Tetragonal Hf4AlPb from first principles

This crystal was derived from Hf2Si (I4/mcm) by replacing Si by Pb, then replacing 50% of the Pb by Al in an ordered pattern.

How was it computed?
We optimised the atoms and lattice with plane-wave r2SCAN in our DFT code, keeping the symmetry. For comparison we relaxed it with the hybrid HSE06 (our DFT code) and PBEsol (our DFT code).

Computing times, on virtual CPUs of a shared AMD EPYC server
Method | k-points | One run
r2SCAN (our DFT code) | 9×9×9 | 1.7 min on 1 CPU
r2SCAN (VASP) | 9×9×9 | not given
PBEsol (our DFT code) | 9×9×9 | 53 s on 1 CPU
TM (VASP) | 9×9×9 | not given
r2SCAN+SOC (our DFT code) | 9×9×9 | 95 s on 2 CPUs
HSE06 (our DFT code) | 7×7×7 | 45 s on 8 CPUs
One run is the wall time to compute the 6-atom cell from scratch, at fixed geometry with those k-points, plus any analysis of its bands, orbitals and charges, which differs between methods.

HSE06 tends to make a metal's bands too wide and its moments too large, so a GGA is often nearer to measurement. The density of states is a broadened average over interpolated bands, and can be 20% or more from the value at the Fermi level itself.

Where are the atoms?
The crystal is tetragonal (I422). Its primitive cell in POSCAR format:
Hf4AlPb
1.0
-3.4474 3.4474 2.717
3.4474 -3.4474 2.717
3.4474 3.4474 -2.717
Al Pb Hf
1 1 4
Direct
0.75 0.75 0
0.25 0.25 0
0.1494 0.6494 0.7989
0.8506 0.3506 0.2011
0.6494 0.8506 0.5
0.3506 0.1494 0.5

What does the calculation predict?
Formation energy (eV/atom): r2SCAN gives −0.203, HSE06 gives −0.224, PBEsol gives −0.156
Volume per atom (Å³): r2SCAN gives 21.53, HSE06 gives 21.68, PBEsol gives 21.08
Bulk modulus (GPa): HSE06 gives 119, PBEsol gives 119
Density of states at E_F (states/eV per atom): r2SCAN gives 0.55, HSE06 gives 0.40, PBEsol gives 0.62
Shear modulus (GPa): HSE06 gives 72, PBEsol gives 66
Debye temperature from elasticity (K): HSE06 gives 289, PBEsol gives 276

It has no band gap in r2SCAN, and the states at the Fermi level are mainly Hf d. It has none in HSE06 either. The machine-learned potential MACE-MPA-0 disagrees on the shear modulus, giving 39 GPa.

What is known of its stability?
At 0 K, r2SCAN finds no imaginary vibration at the zone centre.